Relaxed structures: Lu3InN

In Lu3InN, every Lu atom was replaced by Sc or La. Each began in the structure of Lu3InN, and the atoms and the lattice relaxed within its symmetry.

Lu3InN (Pm-3m), relaxed in PBE (VASP):
{"group": "Pm-3m", "cell": {"a": 4.692}, "sites": [["In", "1a", 0, 0, 0], ["Lu", "3c", 0, 0.5, 0.5], ["N", "1b", 0.5, 0.5, 0.5]]}

Lu3InN (Pm-3m), relaxed in WC (GPAW):
{"group": "Pm-3m", "cell": {"a": 4.623}, "sites": [["In", "1a", 0, 0, 0], ["Lu", "3c", 0, 0.5, 0.5], ["N", "1b", 0.5, 0.5, 0.5]]}

Lu3InN (Pm-3m), relaxed in r2SCAN (VASP):
{"group": "Pm-3m", "cell": {"a": 4.669}, "sites": [["In", "1a", 0, 0, 0], ["Lu", "3c", 0, 0.5, 0.5], ["N", "1b", 0.5, 0.5, 0.5]]}

La3InN (Pm-3m), relaxed in PBE (VASP):
{"group": "Pm-3m", "cell": {"a": 5.138}, "sites": [["In", "1a", 0, 0, 0], ["La", "3c", 0, 0.5, 0.5], ["N", "1b", 0.5, 0.5, 0.5]]}

La3InN (Pm-3m), held on the lattice of Lu3InN, relaxed in PBE (VASP):
{"group": "Pm-3m", "cell": {"a": 4.692}, "sites": [["In", "1a", 0, 0, 0], ["La", "3c", 0, 0.5, 0.5], ["N", "1b", 0.5, 0.5, 0.5]]}
